Crystal record: LaLuNSeF (C2/m)

LaLuNSeF was built from La2NSeF (C2/m) by replacing 50% of the La by Lu in an ordered pattern.

Structure relaxed by r2SCAN in our DFT code. Also run on that structure: the hybrid HSE06 (our DFT code). Relaxed separately: PBEsol (our DFT code) and the machine-learned potential PET-MAD-S 1.6.

Computing times, on virtual CPUs of a shared AMD EPYC server
Method | k-points | One run
r2SCAN (our DFT code) | 6×6×6 | 2.2 min on 1 CPU
PBEsol (our DFT code) | 6×6×6 | 72 s on 1 CPU
mTASK (VASP) | 6×6×6 | not given
r2SCAN+SOC (our DFT code) | 6×6×6 | 2.1 min on 4 CPUs
HSE06 (our DFT code) | 3×3×3 | 87 s on 1 CPU
HSE12 (our DFT code) | 3×3×3 | 1.7 min on 1 CPU
PET-MAD-S 1.6 | n/a | under 1 s on 1 CPU
One run is the wall time to compute the 10-atom cell from scratch, at fixed geometry with those k-points, plus any analysis of its bands, orbitals and charges, which differs between methods.

data_LaLuNSeF
_symmetry_space_group_name_H-M 'C2/m'
_symmetry_Int_Tables_number 12
_cell_length_a 14.021
_cell_length_b 3.862
_cell_length_c 10.079
_cell_angle_alpha 90
_cell_angle_beta 131.49
_cell_angle_gamma 90
loop_
_atom_site_label
_atom_site_fract_x
_atom_site_fract_y
_atom_site_fract_z
N1 0.5477 0 0.1815
F1 0.8621 0 0.1022
Se1 0.3217 0 0.398
Lu1 0.0829 0 0.3218
La1 0.6621 0 0.0874

La has 3 F at 2.58 to 2.71, 2 N at 2.33 to 2.34 and 2 Se at 3.04 Å; Lu has 1 F at 2.33, 2 N at 2.25 and 3 Se at 2.90 to 2.91 Å.

Property | r2SCAN | HSE06 | PBEsol | PET-MAD-S 1.6
Band gap (eV) | 1.73 | 2.29 | 1.38 | n/a
Formation energy (eV/atom) | −2.594 | n/a | −2.343 | −2.606
Volume per atom (Å³) | 20.44 | n/a | 19.90 | 20.48
Mean static permittivity | 13.4 | n/a | 14.0 | n/a
Bulk modulus (GPa) | n/a | n/a | 65 | 65
Long-wavelength refractive index | 2.32 | n/a | 2.47 | n/a
Shear modulus (GPa) | n/a | n/a | 31 | 31
Debye temperature from elasticity (K) | n/a | n/a | 256 | 258

In r2SCAN the gap is indirect.

At 0 K, r2SCAN finds no imaginary vibration at the zone centre.